Relaxed structures: CoNiAl2

Biaxial strain was applied to CoNiAl2 in the (010) plane. Positive strain is tensile. The atoms and the rest of the lattice relaxed, so that the only stress is the imposed one.

CoNiAl2 (Pmma), -1% biaxial strain in the (010) plane, relaxed in r2SCAN (VASP):
{"group": "Pmma", "cell": {"a": 4.0, "b": 2.843, "c": 8.018}, "sites": [["Al", "2f", 0.25, 0.5, 0.1262], ["Al", "2f", 0.25, 0.5, 0.6228], ["Co", "2e", 0.25, 0, 0.3751], ["Ni", "2e", 0.25, 0, 0.8723]]}

CoNiAl2 (Pmma), -1% biaxial strain in the (010) plane, relaxed in PBEsol (VASP):
{"group": "Pmma", "cell": {"a": 4.005, "b": 2.842, "c": 8.028}, "sites": [["Al", "2f", 0.25, 0.5, 0.1266], ["Al", "2f", 0.25, 0.5, 0.6226], ["Co", "2e", 0.25, 0, 0.3748], ["Ni", "2e", 0.25, 0, 0.873]]}

CoNiAl2 (Pmma), +1% biaxial strain in the (010) plane, relaxed in r2SCAN (VASP):
{"group": "Pmma", "cell": {"a": 4.081, "b": 2.782, "c": 8.18}, "sites": [["Al", "2f", 0.25, 0.5, 0.1266], ["Al", "2f", 0.25, 0.5, 0.6217], ["Co", "2e", 0.25, 0, 0.3752], ["Ni", "2e", 0.25, 0, 0.8713]]}

CoNiAl2 (Pmma), +1% biaxial strain in the (010) plane, relaxed in PBEsol (VASP):
{"group": "Pmma", "cell": {"a": 4.086, "b": 2.778, "c": 8.19}, "sites": [["Al", "2f", 0.25, 0.5, 0.127], ["Al", "2f", 0.25, 0.5, 0.6216], ["Co", "2e", 0.25, 0, 0.3748], ["Ni", "2e", 0.25, 0, 0.8723]]}

CoNiAl2 (Pmma), +2% biaxial strain in the (010) plane, relaxed in r2SCAN (VASP):
{"group": "Pmma", "cell": {"a": 4.122, "b": 2.761, "c": 8.261}, "sites": [["Al", "2f", 0.25, 0.5, 0.1267], ["Al", "2f", 0.25, 0.5, 0.6212], ["Co", "2e", 0.25, 0, 0.3751], ["Ni", "2e", 0.25, 0, 0.8709]]}

CoNiAl2 (Pmma), +2% biaxial strain in the (010) plane, relaxed in PBEsol (VASP):
{"group": "Pmma", "cell": {"a": 4.127, "b": 2.756, "c": 8.271}, "sites": [["Al", "2f", 0.25, 0.5, 0.1271], ["Al", "2f", 0.25, 0.5, 0.6212], ["Co", "2e", 0.25, 0, 0.3747], ["Ni", "2e", 0.25, 0, 0.8721]]}

CoNiAl2 (Pmma), +2% biaxial strain in the (010) plane, other dimensions held, relaxed in r2SCAN (VASP):
{"group": "Pmma", "cell": {"a": 4.122, "b": 2.809, "c": 8.261}, "sites": [["Al", "2f", 0.25, 0.5, 0.1268], ["Al", "2f", 0.25, 0.5, 0.6215], ["Co", "2e", 0.25, 0, 0.3753], ["Ni", "2e", 0.25, 0, 0.8711]]}

CoNiAl2 (Pmma), +2% biaxial strain in the (010) plane, other dimensions held, relaxed in PBEsol (VASP):
{"group": "Pmma", "cell": {"a": 4.127, "b": 2.806, "c": 8.271}, "sites": [["Al", "2f", 0.25, 0.5, 0.1273], ["Al", "2f", 0.25, 0.5, 0.6214], ["Co", "2e", 0.25, 0, 0.3749], ["Ni", "2e", 0.25, 0, 0.8722]]}
